Relaxed structures: ScAuGe

Films of ScAuGe with (11-20) faces were cut to different thicknesses. Each has the bulk's composition, and bare surfaces. The in-plane lattice was held at the bulk's, and all atoms relaxed.

The (11-20) surface of ScAuGe (P63mc), 4.4 Å film, relaxed in PBE (Quantum ESPRESSO):
12
Lattice="6.9044 0 0 0 7.5604 0 0 0 15.1824" pbc="T T F"
Ge 5.174 1.512 6.315
Ge 1.722 6.048 6.315
Au 1.735 1.368 6.366
Au 5.187 6.193 6.366
Sc 0.001 3.782 7.068
Sc 3.453 3.779 7.068
Sc 0.001 0.001 8.114
Sc 3.453 7.559 8.114
Au 5.187 2.413 8.817
Au 1.735 5.148 8.817
Ge 1.722 2.268 8.867
Ge 5.174 5.292 8.867

The (11-20) surface of ScAuGe (P63mc), 6.5 Å film, relaxed in PBE (Quantum ESPRESSO):
18
Lattice="6.9044 0 0 0 7.5604 0 0 0 17.3648" pbc="T T F"
Ge 4.862 1.513 6.161
Ge 1.41 6.047 6.161
Au 2.231 0.936 6.51
Au 5.683 6.625 6.51
Sc 3.287 3.718 6.752
Sc 6.739 3.842 6.752
Sc 3.623 0.068 8.682
Au 5.286 2.364 8.682
Ge 1.419 2.475 8.682
Ge 4.871 5.086 8.682
Au 1.833 5.197 8.682
Sc 0.171 7.492 8.682
Sc 3.287 3.718 10.613
Sc 6.739 3.842 10.613
Au 2.231 0.936 10.855
Au 5.683 6.625 10.855
Ge 4.862 1.513 11.204
Ge 1.41 6.047 11.204

The (11-20) surface of ScAuGe (P63mc), 8.7 Å film, relaxed in PBE (Quantum ESPRESSO):
24
Lattice="6.9044 0 0 0 7.5604 0 0 0 19.5472" pbc="T T F"
Ge 4.889 1.518 6.277
Ge 1.437 6.043 6.277
Au 2.221 0.958 6.504
Au 5.673 6.602 6.504
Sc 3.275 3.726 6.732
Sc 6.727 3.834 6.732
Sc 3.55 0.038 8.636
Ge 1.372 2.514 8.555
Ge 4.825 5.046 8.555
Sc 0.098 7.523 8.636
Au 5.417 2.427 8.777
Au 1.965 5.133 8.777
Au 1.965 1.353 10.77
Au 5.417 6.207 10.77
Sc 0.098 3.742 10.911
Sc 3.55 3.818 10.911
Ge 4.825 1.266 10.992
Ge 1.372 6.295 10.992
Sc 6.727 0.054 12.816
Sc 3.275 7.506 12.816
Au 5.673 2.822 13.043
Au 2.221 4.739 13.043
Ge 1.437 2.263 13.27
Ge 4.889 5.298 13.27
